HfCdMg2 (P4/mmm)

This crystal was built from TiZnIn2 (P4/mmm) by replacing In by Mg, then replacing Zn by Cd, then replacing Ti by Hf.

PBEsol: plane-wave DFT (VASP), gave the structure
HSE06: hybrid DFT (our DFT code), relaxed for itself
HSE12+SOC: hybrid DFT (our DFT code), relaxed for itself

Computing times, on virtual CPUs of a shared AMD EPYC server
Method | k-points | One run
PBEsol (VASP) | 9×9×8 | not given
r2SCAN (our DFT code) | 9×9×8 | 18 s on 1 CPU
HSE06 (our DFT code) | 7×7×7 | 30 s on 4 CPUs
HSE12+SOC (our DFT code) | 7×7×7 | 91 s on 12 CPUs
One run is the wall time to compute the 4-atom cell from scratch, at fixed geometry with those k-points, plus any analysis of its bands, orbitals and charges, which differs between methods.

A machine-learned potential finds that this structure, once disturbed, distorts and gains at least 14 meV per atom. PBEsol: This metal's shear constants change too much with the k-mesh or smearing to give. The Fermi velocity is from interpolated bands, which at times puts it 10 to 20% too low. HSE06 tends to make a metal's bands too wide and its moments too large, so a GGA is often nearer to measurement. HSE12+SOC tends to make a metal's bands too wide and its moments too large, so a GGA is often nearer to measurement. HSE12 is a refit of the screened hybrid HSE06, with more exact exchange. The density of states is a broadened average over interpolated bands, and can be 20% or more from the value at the Fermi level itself.

The crystal is tetragonal (P4/mmm). Its primitive cell in extended XYZ format, in Å:
4
Lattice="4.2655 0 0 0 4.2655 0 0 0 4.4931" pbc="T T T"
Hf 0 0 0
Cd 2.133 2.133 0
Mg 0 2.133 2.247
Mg 2.133 0 2.247

At 0 K, PBEsol in our DFT code finds no imaginary vibration at the zone centre, though HSE06 finds almost no stiffness against one strain. In PBEsol it is unstable against its elements.

Formation energy (eV/atom): PBEsol gives 0.033, HSE06 gives 0.047
Volume per atom (Å³): PBEsol gives 20.44, HSE06 gives 21.09, HSE12+SOC gives 21.03
Bulk modulus (GPa): PBEsol gives 71
Density of states at E_F (states/eV per atom): PBEsol gives 0.67, HSE06 gives 0.48, HSE12+SOC gives 0.42
Highest phonon at Γ (cm⁻¹): HSE06 gives 275
Mean Fermi velocity (10⁵ m/s): PBEsol gives 4.5, HSE06 gives 6.0, HSE12+SOC gives 6.4

It has no band gap in PBEsol, and the states at the Fermi level are mainly Hf d. It has none in HSE06 or HSE12+SOC either.